Relaxed structures: YZrCu2Ga2

In YZrCu2Ga2, every Y atom was replaced by Sc, La or Lu. Each began in the structure of YZrCu2Ga2, and the atoms and the lattice relaxed within its symmetry.

YZrCu2Ga2 (P-6m2), relaxed in BEEF-vdW (VASP):
{"group": "P-6m2", "cell": {"a": 4.325, "c": 6.785}, "sites": [["Cu", "2h", "1/3", "2/3", 0.2863], ["Ga", "2i", "2/3", "1/3", 0.2764], ["Y", "1a", 0, 0, 0], ["Zr", "1b", 0, 0, 0.5]]}

YZrCu2Ga2 (P-6m2), relaxed in r2SCAN-L (VASP):
{"group": "P-6m2", "cell": {"a": 4.261, "c": 6.837}, "sites": [["Cu", "2h", "1/3", "2/3", 0.2945], ["Ga", "2i", "2/3", "1/3", 0.2711], ["Y", "1a", 0, 0, 0], ["Zr", "1b", 0, 0, 0.5]]}

YZrCu2Ga2 (P-6m2), relaxed in r2SCAN+D3(BJ)+SOC (our DFT code):
{"group": "P-6m2", "cell": {"a": 4.209, "c": 6.872}, "sites": [["Cu", "2h", "1/3", "2/3", 0.3004], ["Ga", "2i", "2/3", "1/3", 0.2646], ["Y", "1a", 0, 0, 0], ["Zr", "1b", 0, 0, 0.5]]}

YZrCu2Ga2 (P-6m2), relaxed in HSE06 (our DFT code):
{"group": "P-6m2", "cell": {"a": 4.292, "c": 6.816}, "sites": [["Cu", "2h", "1/3", "2/3", 0.2865], ["Ga", "2i", "2/3", "1/3", 0.2849], ["Y", "1a", 0, 0, 0], ["Zr", "1b", 0, 0, 0.5]]}

ScZrCu2Ga2 (P-6m2), relaxed in PBEsol (our DFT code):
{"group": "P-6m2", "cell": {"a": 4.19, "c": 6.359}, "sites": [["Cu", "2h", "1/3", "2/3", 0.2819], ["Ga", "2i", "2/3", "1/3", 0.2354], ["Sc", "1a", 0, 0, 0], ["Zr", "1b", 0, 0, 0.5]]}

ScZrCu2Ga2 (P-6m2), relaxed in BEEF-vdW (VASP):
{"group": "P-6m2", "cell": {"a": 4.288, "c": 6.396}, "sites": [["Cu", "2h", "1/3", "2/3", 0.2737], ["Ga", "2i", "2/3", "1/3", 0.242], ["Sc", "1a", 0, 0, 0], ["Zr", "1b", 0, 0, 0.5]]}

ScZrCu2Ga2 (P-6m2), relaxed in r2SCAN+D3(BJ)+SOC (our DFT code):
{"group": "P-6m2", "cell": {"a": 4.178, "c": 6.421}, "sites": [["Cu", "2h", "1/3", "2/3", 0.2836], ["Ga", "2i", "2/3", "1/3", 0.2316], ["Sc", "1a", 0, 0, 0], ["Zr", "1b", 0, 0, 0.5]]}

ScZrCu2Ga2 (P-6m2), relaxed in HSE06 (our DFT code):
{"group": "P-6m2", "cell": {"a": 4.228, "c": 6.494}, "sites": [["Cu", "2h", "1/3", "2/3", 0.2834], ["Ga", "2i", "2/3", "1/3", 0.2331], ["Sc", "1a", 0, 0, 0], ["Zr", "1b", 0, 0, 0.5]]}

LaZrCu2Ga2 (P-6m2), relaxed in PBEsol (our DFT code):
{"group": "P-6m2", "cell": {"a": 4.25, "c": 7.204}, "sites": [["Cu", "2h", "1/3", "2/3", 0.313], ["Ga", "2i", "2/3", "1/3", 0.2922], ["La", "1a", 0, 0, 0], ["Zr", "1b", 0, 0, 0.5]]}

LaZrCu2Ga2 (P-6m2), relaxed in BEEF-vdW (VASP):
{"group": "P-6m2", "cell": {"a": 4.356, "c": 7.245}, "sites": [["Cu", "2h", "1/3", "2/3", 0.3069], ["Ga", "2i", "2/3", "1/3", 0.2945], ["La", "1a", 0, 0, 0], ["Zr", "1b", 0, 0, 0.5]]}

LaZrCu2Ga2 (P-6m2), relaxed in r2SCAN+D3(BJ)+SOC (our DFT code):
{"group": "P-6m2", "cell": {"a": 4.252, "c": 7.275}, "sites": [["Cu", "2h", "1/3", "2/3", 0.3142], ["Ga", "2i", "2/3", "1/3", 0.2917], ["La", "1a", 0, 0, 0], ["Zr", "1b", 0, 0, 0.5]]}

LaZrCu2Ga2 (P-6m2), relaxed in HSE06 (our DFT code):
{"group": "P-6m2", "cell": {"a": 4.324, "c": 7.26}, "sites": [["Cu", "2h", "1/3", "2/3", 0.3096], ["Ga", "2i", "2/3", "1/3", 0.2979], ["La", "1a", 0, 0, 0], ["Zr", "1b", 0, 0, 0.5]]}

LuZrCu2Ga2 (P-6m2), relaxed in PBEsol (our DFT code):
{"group": "P-6m2", "cell": {"a": 4.224, "c": 6.535}, "sites": [["Cu", "2h", "1/3", "2/3", 0.2851], ["Ga", "2i", "2/3", "1/3", 0.2623], ["Lu", "1a", 0, 0, 0], ["Zr", "1b", 0, 0, 0.5]]}

LuZrCu2Ga2 (P-6m2), relaxed in BEEF-vdW (VASP):
{"group": "P-6m2", "cell": {"a": 4.319, "c": 6.618}, "sites": [["Cu", "2h", "1/3", "2/3", 0.2782], ["Ga", "2i", "2/3", "1/3", 0.2684], ["Lu", "1a", 0, 0, 0], ["Zr", "1b", 0, 0, 0.5]]}

LuZrCu2Ga2 (P-6m2), relaxed in r2SCAN+D3(BJ)+SOC (our DFT code):
{"group": "P-6m2", "cell": {"a": 4.197, "c": 6.648}, "sites": [["Cu", "2h", "1/3", "2/3", 0.2915], ["Ga", "2i", "2/3", "1/3", 0.2494], ["Lu", "1a", 0, 0, 0], ["Zr", "1b", 0, 0, 0.5]]}

LuZrCu2Ga2 (P-6m2), relaxed in HSE06 (our DFT code):
{"group": "P-6m2", "cell": {"a": 4.244, "c": 6.803}, "sites": [["Cu", "2h", "1/3", "2/3", 0.2947], ["Ga", "2i", "2/3", "1/3", 0.2562], ["Lu", "1a", 0, 0, 0], ["Zr", "1b", 0, 0, 0.5]]}

ScZrCu2Ga2 (P-6m2), held on the lattice of YZrCu2Ga2, relaxed in r2SCAN (our DFT code):
{"group": "P-6m2", "cell": {"a": 4.229, "c": 6.937}, "sites": [["Cu", "2h", "1/3", "2/3", 0.2969], ["Ga", "2i", "2/3", "1/3", 0.2355], ["Sc", "1a", 0, 0, 0], ["Zr", "1b", 0, 0, 0.5]]}

ScZrCu2Ga2 (P-6m2), held on the lattice of YZrCu2Ga2, relaxed in PBEsol (our DFT code):
{"group": "P-6m2", "cell": {"a": 4.233, "c": 6.731}, "sites": [["Cu", "2h", "1/3", "2/3", 0.2926], ["Ga", "2i", "2/3", "1/3", 0.2368], ["Sc", "1a", 0, 0, 0], ["Zr", "1b", 0, 0, 0.5]]}

ScZrCu2Ga2 (P-6m2), held on the lattice of YZrCu2Ga2, relaxed in r2SCAN+D3(BJ)+SOC (our DFT code):
{"group": "P-6m2", "cell": {"a": 4.209, "c": 6.871}, "sites": [["Cu", "2h", "1/3", "2/3", 0.2948], ["Ga", "2i", "2/3", "1/3", 0.2342], ["Sc", "1a", 0, 0, 0], ["Zr", "1b", 0, 0, 0.5]]}

ScZrCu2Ga2 (P-6m2), held on the lattice of YZrCu2Ga2, relaxed in HSE06 (our DFT code):
{"group": "P-6m2", "cell": {"a": 4.294, "c": 6.81}, "sites": [["Cu", "2h", "1/3", "2/3", 0.2917], ["Ga", "2i", "2/3", "1/3", 0.2377], ["Sc", "1a", 0, 0, 0], ["Zr", "1b", 0, 0, 0.5]]}
